Magnetic moments of Li5VF8 (Cmmm)

The starting structure is Materials Project mp-765894.

Method
VASP relaxed the atoms and the lattice in PBE+U, with PBE PAW potentials (Li_sv, F, V_pv), a 520 eV cutoff, Gaussian smearing of 0.05 eV, U = 3.25 eV on V d and 5×5×4 k-points along the computed cell's own vectors. r2SCAN was run once at that geometry, with no U, from the same starting spins. The spins are collinear and spin–orbit coupling is left out, so no moment has an orbital part. An atom's moment is the part within a sphere round it, so the atoms' moments needn't add up to the cell's. In a test, such moments on V to Ni lay typically 0.2 to 0.4 μB from measured ordered moments. In a test, a search of spin orders like the one below ended with antiparallel spins for three in four known antiferromagnets, and with parallel ones for seven in eight ferromagnets.

Computing times, on virtual CPUs of a shared Intel Xeon server
Method | k-points | Work | Runs | Total CPU time
PBE+U (VASP) | 5×5×4 | 1 cell of 14 atoms, relaxed | 7 | 3.1 h
r2SCAN (VASP) | 5×5×4 | 1 cell of 14 atoms, fixed geometry | 1 | 23 min
A total includes any relaxation, mostly from another method's geometry, and further runs for band edges, spin states, other properties or references, whose cells and meshes can differ.

A machine-learned potential finds that the relaxed structure, once disturbed, distorts and gains about 25 meV per atom or more. The PBE+U formation energy is against the pure elements, each relaxed by the same method but with no U on V. It includes the fitted corrections of Wang et al. (2021) that the Materials Project uses: −0.462 eV for each F and −1.700 eV for each V. In a test on known compounds, such values lay typically 0.05 eV per atom from measured enthalpies, and over 0.18 in one case of ten. It doesn't show whether the crystal is stable against other compounds.

Structure
The crystal is orthorhombic, Cmmm (No. 65), with a = 5.768 Å, b = 8.582 Å, c = 5.933 Å. These and the sites are of the conventional cell, and the computed one has 14 atoms.

Element | Site | Position | Spin moment in PBE+U (μB) | Spin moment in r2SCAN (μB)
Li | 8m | 1/4, 1/4, 0.2273 | 0.00 | 0.00
Li | 2b | 0, 1/2, 0 | 0.00 | 0.00
F | 4j | 0, 0.2656, 1/2 | 0.01 | 0.02
F | 4i | 0, 0.2705, 0 | 0.00 | 0.00
F | 8o | 0.2719, 0, 0.2588 | 0.00 | 0.00
V | 2c | 0, 1/2, 1/2 | 1.90 | 1.86

Results
Net spin moment of the 14-atom cell: PBE+U gives 2.00 μB, r2SCAN gives 2.00 μB
Formation energy: PBE+U gives −3.175 eV/atom
Volume: PBE+U gives 10.49 Å³ per atom

In PBE+U the state given has parallel spins, and a gap at the computed k-points. Its spins started with sizes of 3 μB on V. The crystal was first relaxed from a start with parallel spins, and two other patterns of signs were then tried at that geometry. The first state is the one given. The nearest other had antiparallel spins that cancel, and lay within 1 meV per atom of V of it, above or below. So small a difference leaves the true order open. The relaxation kept the symmetry of the atoms and their starting spins. Any distortions of under 0.02 Å were then averaged out.